Relaxed structures: Ag5Pb2O6

In Ag5Pb2O6, one O atom in 12 was replaced by C, N or Cl. All runs used one cell of 26 atoms, in which the atoms and the lattice relaxed.

C substituting for O in Ag5Pb2O6 (P-31m), 1 in 12, relaxed in r2SCAN (VASP):
26
Lattice="5.964 0.0163 0.0431 -2.9679 5.1406 -0.0862 0.0928 -0.1607 12.8597" pbc="T T T"
Pb -0.028 3.401 0.127
Pb 3.033 1.741 0.17
O 1.094 1.831 1.336
O 0.863 5.125 1.293
C -1.865 3.23 1.449
Ag -2.9 5.023 1.589
Ag -1.445 2.503 3.322
Ag 1.531 2.491 3.295
Ag 0.074 5.077 3.252
Ag -2.911 5.041 4.484
O -1.054 1.825 5.329
O 1.911 3.136 5.308
O -0.675 5.07 5.265
Pb 3.025 1.658 6.547
Pb 0.048 3.366 6.504
O -1.832 3.173 7.71
O 3.744 -0.045 7.807
O 1.163 1.892 7.763
Ag 0.02 -0.034 8.398
Ag -1.443 2.499 9.677
Ag 3.05 -0.058 9.813
Ag 1.521 2.487 9.769
Ag -2.85 4.937 11.244
O -1.016 1.759 11.564
O 2.373 -0.066 11.797
O 1.867 3.069 11.754

C substituting for O in Ag5Pb2O6 (P-31m), 1 in 12, relaxed in PBEsol (VASP):
26
Lattice="5.9231 0.0189 0.0461 -2.9452 5.1012 -0.0923 0.0992 -0.1719 12.7715" pbc="T T T"
Pb -0.035 3.385 0.121
Pb 3.009 1.742 0.167
O 1.075 1.818 1.339
O 3.811 -0.003 1.386
C -1.861 3.223 1.463
Ag -2.882 4.993 1.564
Ag 0.073 5.035 3.227
Ag -1.434 2.483 3.302
Ag 1.526 2.473 3.274
Ag -2.881 4.991 4.389
O -0.686 5.022 5.205
O -1.027 1.778 5.271
O 1.917 3.124 5.252
Pb 3.013 1.637 6.501
Pb 0.054 3.329 6.455
O 1.15 1.847 7.722
O -1.822 3.156 7.674
O 3.748 -0.053 7.769
Ag 0.024 -0.042 8.407
Ag -1.423 2.464 9.611
Ag 3.028 -0.069 9.738
Ag 1.524 2.463 9.692
Ag -2.818 4.881 11.151
O -0.993 1.721 11.481
O 2.347 -0.082 11.701
O 1.875 3.047 11.654

N substituting for O in Ag5Pb2O6 (P-31m), 1 in 12, relaxed in r2SCAN (VASP):
26
Lattice="5.9481 0.0076 0.0255 -2.9674 5.1397 -0.051 0.0549 -0.095 12.8739" pbc="T T T"
Pb -0.028 3.404 0.139
Pb 3.014 1.734 0.165
O 1.117 1.89 1.338
O 0.785 5.125 1.312
N -1.847 3.198 1.372
Ag -2.916 5.051 1.692
Ag -1.452 2.515 3.297
Ag 1.516 2.522 3.318
Ag 0.039 5.096 3.293
Ag -2.94 5.092 4.607
O 2.262 -0.036 5.343
O -1.091 1.889 5.308
O 1.881 3.171 5.317
Pb 0.023 3.395 6.526
Pb 2.997 1.685 6.551
O -1.841 3.188 7.75
O 3.719 -0.021 7.807
O 1.139 1.916 7.782
Ag 0.009 -0.016 8.393
Ag -1.467 2.541 9.729
Ag 3.025 -0.037 9.812
Ag 1.5 2.509 9.786
Ag -2.893 5.01 11.273
O -1.058 1.832 11.655
O 2.328 -0.048 11.802
O 1.858 3.108 11.776

N substituting for O in Ag5Pb2O6 (P-31m), 1 in 12, relaxed in PBEsol (VASP):
26
Lattice="5.9086 0.0091 0.0254 -2.9464 5.1033 -0.0508 0.0546 -0.0946 12.7829" pbc="T T T"
Pb -0.03 3.384 0.139
Pb 2.993 1.727 0.164
O 1.097 1.867 1.345
O 0.797 5.096 1.32
N -1.843 3.192 1.386
Ag -2.894 5.013 1.663
Ag -1.448 2.507 3.281
Ag 1.502 2.501 3.301
Ag 0.045 5.063 3.276
Ag -2.918 5.054 4.502
O 2.224 -0.036 5.29
O -1.071 1.855 5.255
O 1.881 3.169 5.265
Pb 2.979 1.674 6.505
Pb 0.023 3.37 6.48
O 1.122 1.882 7.741
O -1.838 3.183 7.714
O 3.718 -0.022 7.767
Ag 0.009 -0.015 8.395
Ag 2.999 -0.039 9.737
Ag -1.453 2.516 9.662
Ag 1.496 2.496 9.712
Ag -2.87 4.971 11.184
O -1.041 1.803 11.567
O 2.296 -0.052 11.703
O 1.859 3.098 11.677

Cl substituting for O in Ag5Pb2O6 (P-31m), 1 in 12, relaxed in r2SCAN (VASP):
26
Lattice="6.143 0.0152 0.1739 -3.0578 5.2639 -0.2319 0.3651 -0.3533 13.0544" pbc="T T T"
Pb -0.083 3.645 -0.096
O 3.721 0.331 1.349
Ag -0.403 0.89 1.347
O 1.295 2.166 1.349
Cl 3.822 3.954 2.187
Ag 3.316 -0.073 3.43
Ag 1.694 2.408 3.415
Ag -1.29 2.449 3.611
Ag -2.647 4.808 5.088
O -0.316 4.836 5.242
O -0.751 1.507 5.446
O 2.255 2.84 5.425
Pb 0.349 3.114 6.584
Pb 3.401 1.358 6.715
O -1.613 2.952 7.725
O 1.073 4.891 7.766
O 1.45 1.621 7.882
Ag 3.352 4.943 8.26
Ag 0.232 4.965 9.687
Ag 1.794 2.337 9.831
Ag 4.802 2.343 9.894
Ag 6.346 -0.231 11.49
O 2.435 -0.197 11.829
O 2.239 3.017 11.778
O 5.052 1.639 11.854
Pb 3.229 1.442 12.98

Cl substituting for O in Ag5Pb2O6 (P-31m), 1 in 12, relaxed in PBEsol (VASP):
26
Lattice="6.123 -0.0181 0.1436 -3.0776 5.2253 -0.1473 0.3045 -0.1828 12.9309" pbc="T T T"
O 3.72 0.215 1.379
O 1.275 2.069 1.404
Ag -0.42 0.842 1.481
Cl 3.813 3.79 1.978
Ag 3.236 -0.039 3.409
Ag 1.647 2.454 3.42
Ag -1.361 2.535 3.593
Ag -2.72 4.932 5.067
O -0.447 4.937 5.261
O -0.819 1.622 5.41
O 2.173 2.982 5.384
Pb 0.272 3.216 6.57
Pb 3.315 1.477 6.663
O -1.681 3.073 7.72
O 1.373 1.707 7.841
O 1.003 4.97 7.775
Ag 3.25 4.979 8.252
Ag 0.16 5.036 9.673
Ag 1.757 2.424 9.759
Ag 4.748 2.404 9.823
Ag 6.318 -0.098 11.317
O 2.393 -0.113 11.714
O 2.234 3.107 11.67
O 5.035 1.714 11.759
Pb 0.276 3.339 12.849
Pb 3.186 1.523 12.895
